Relaxed structures: MgZn4S5

Films of MgZn4S5 with (11-20) faces were cut to different thicknesses. Each has the bulk's composition, and bare surfaces. Indices refer to the conventional cell of the ordered crystal (R3m). The in-plane lattice was held at the bulk's, and all atoms relaxed.

The (11-20) surface of MgZn4S5 (R3m), 3.9 Å film, relaxed in r2SCAN:
20
Lattice="15.9037 0.0018 0 -0.9306 6.5954 0 0 0 14.9413" pbc="T T F"
S 7.575 6.569 6.322
S 5.163 1.86 6.39
S 11.488 2.788 6.391
S 1.799 3.574 6.386
S 14.287 5.281 6.449
Mg 9.303 2.077 7.01
Zn 6.413 0.135 7.145
Zn -0.336 3.543 7.11
Zn 3.041 1.856 7.165
Zn 12.234 4.753 7.215
Zn 12.699 1.455 7.726
Zn 0.129 0.245 7.832
Zn 5.948 3.433 7.796
Zn 2.576 5.153 7.776
Mg 8.838 5.375 7.932
S 14.752 1.983 8.493
S 2.264 0.277 8.555
S 8.041 3.271 8.62
S 4.698 5.158 8.551
S 11.023 6.086 8.551

The (11-20) surface of MgZn4S5 (R3m), 3.9 Å film, relaxed in PBE:
20
Lattice="16.0442 0 0 -0.9396 6.659 0 0 0 14.9413" pbc="T T F"
S 8.584 0.018 6.307
S 5.211 1.898 6.382
S 11.585 2.801 6.38
S 1.815 3.6 6.377
S 14.413 5.293 6.438
Mg 9.384 2.123 7.036
Zn 6.471 0.155 7.141
Zn -0.338 3.544 7.113
Zn 3.069 1.865 7.164
Zn 12.336 4.783 7.215
Zn 12.806 1.454 7.726
Zn 0.132 0.214 7.828
Zn 6.002 3.485 7.8
Zn 2.599 5.195 7.777
Mg 8.915 5.452 7.905
S 14.883 1.964 8.503
S 2.285 0.271 8.564
S 8.114 3.348 8.635
S 4.741 5.227 8.56
S 11.115 6.131 8.561

The (11-20) surface of MgZn4S5 (R3m), 5.8 Å film, relaxed in r2SCAN:
30
Lattice="15.9037 0.0018 0 -0.9306 6.5954 0 0 0 16.8827" pbc="T T F"
S 7.665 6.525 6.335
S 5.226 1.926 6.427
S 11.631 2.65 6.415
S 1.869 3.702 6.434
S 14.333 5.441 6.458
Mg 9.324 2.155 6.663
Zn 6.431 0.085 6.891
Zn 3.027 1.834 6.917
Zn -0.327 3.608 6.901
Zn 12.251 4.74 6.931
S 2.251 0.297 8.441
Zn 12.418 1.775 8.441
S 14.778 2.081 8.441
Zn 5.798 2.987 8.441
S 8.138 3.271 8.441
Zn 2.422 4.797 8.441
S 4.752 5.131 8.441
Mg 8.555 5.655 8.441
S 11.038 6.024 8.441
Zn 14.866 6.556 8.441
Zn 6.431 0.085 9.991
Zn 3.027 1.834 9.966
Zn -0.327 3.608 9.981
Zn 12.251 4.74 9.952
Mg 9.324 2.155 10.219
S 1.869 3.702 10.449
S 14.333 5.441 10.425
S 5.226 1.926 10.456
S 11.631 2.65 10.468
S 7.665 6.525 10.548

The (11-20) surface of MgZn4S5 (R3m), 5.8 Å film, relaxed in PBE:
30
Lattice="16.0442 0 0 -0.9396 6.659 0 0 0 16.8827" pbc="T T F"
S 7.737 6.601 6.316
S 5.273 1.958 6.404
S 11.73 2.662 6.391
S 1.887 3.739 6.411
S 14.457 5.478 6.436
Mg 9.411 2.176 6.673
Zn 6.492 0.102 6.876
Zn 3.054 1.851 6.903
Zn -0.328 3.632 6.888
Zn 12.355 4.77 6.915
S 2.269 0.298 8.441
Zn 12.521 1.784 8.441
S 14.908 2.086 8.441
Zn 5.846 3.022 8.441
S 8.209 3.321 8.441
Zn 2.445 4.841 8.441
S 4.798 5.192 8.441
Mg 8.623 5.723 8.441
S 11.13 6.071 8.441
Zn 14.992 6.601 8.441
Zn 6.492 0.102 10.006
Zn 3.054 1.851 9.98
Zn -0.328 3.632 9.995
Zn 12.355 4.77 9.967
Mg 9.411 2.176 10.209
S 14.457 5.478 10.447
S 5.273 1.958 10.479
S 11.73 2.662 10.491
S 1.887 3.739 10.471
S 7.737 6.601 10.567

The (11-20) surface of MgZn4S5 (R3m), 7.8 Å film, relaxed in r2SCAN:
40
Lattice="15.9037 0.0018 0 -0.9306 6.5954 0 0 0 18.824" pbc="T T F"
S 7.651 6.572 6.279
S 5.218 1.915 6.421
S 11.643 2.69 6.394
S 1.872 3.669 6.425
S 14.357 5.407 6.473
Mg 9.35 2.169 6.715
Zn 6.454 0.118 6.983
Zn 3.048 1.845 7.029
Zn -0.3 3.6 7.001
Zn 12.291 4.738 7.05
Zn 12.457 1.751 8.334
Zn 5.822 3.05 8.337
Zn 2.446 4.83 8.336
Mg 8.618 5.669 8.292
Zn 14.925 6.575 8.366
S 2.283 0.309 8.52
S 14.791 2.067 8.486
S 8.151 3.307 8.451
S 4.765 5.16 8.494
S 11.065 6.03 8.494
S 5.231 1.862 10.33
S 11.531 2.732 10.33
S 1.817 3.607 10.304
S 14.326 5.364 10.338
S 8.616 0.01 10.373
Zn 2.912 1.532 10.488
Mg 9.084 2.371 10.532
Zn 15.39 3.277 10.458
Zn 11.992 5.048 10.49
Zn 5.357 6.347 10.487
Zn 0.166 0.302 11.823
Zn 12.756 1.44 11.774
Zn 5.989 3.416 11.841
Zn 2.583 5.142 11.795
Mg 8.884 5.467 12.109
S 2.337 0.371 12.399
S 14.823 2.109 12.351
S 4.753 5.213 12.403
S 11.178 5.988 12.43
S 8.116 3.274 12.545

The (11-20) surface of MgZn4S5 (R3m), 7.8 Å film, relaxed in PBE:
40
Lattice="16.0442 0 0 -0.9396 6.659 0 0 0 18.824" pbc="T T F"
S 7.724 6.65 6.253
S 5.266 1.945 6.39
S 11.743 2.706 6.363
S 1.889 3.703 6.394
S 14.48 5.444 6.442
Mg 9.442 2.187 6.729
Zn 6.514 0.132 6.956
Zn 3.075 1.859 7.003
Zn -0.303 3.623 6.976
Zn 12.391 4.774 7.023
Zn 12.564 1.758 8.321
Zn 5.874 3.086 8.325
Zn 2.469 4.877 8.321
Mg 8.688 5.732 8.28
S 8.224 3.355 8.448
Zn 15.054 6.625 8.352
S 2.303 0.311 8.51
S 14.921 2.075 8.477
S 4.81 5.219 8.482
S 11.157 6.079 8.484
S 5.28 1.89 10.342
S 11.626 2.75 10.34
S 1.833 3.641 10.314
S 14.452 5.404 10.347
S 8.694 0.025 10.376
Zn 2.939 1.547 10.503
Mg 9.158 2.403 10.544
Zn 15.524 3.295 10.472
Zn 12.094 5.088 10.503
Zn 5.404 6.416 10.499
Zn 0.167 0.293 11.848
Zn 12.861 1.445 11.801
Zn 2.605 5.189 11.821
Zn 6.044 3.461 11.868
Mg 8.972 5.516 12.095
S 2.358 0.374 12.43
S 14.95 2.115 12.382
S 4.796 5.274 12.434
S 11.273 6.035 12.461
S 8.194 3.321 12.571
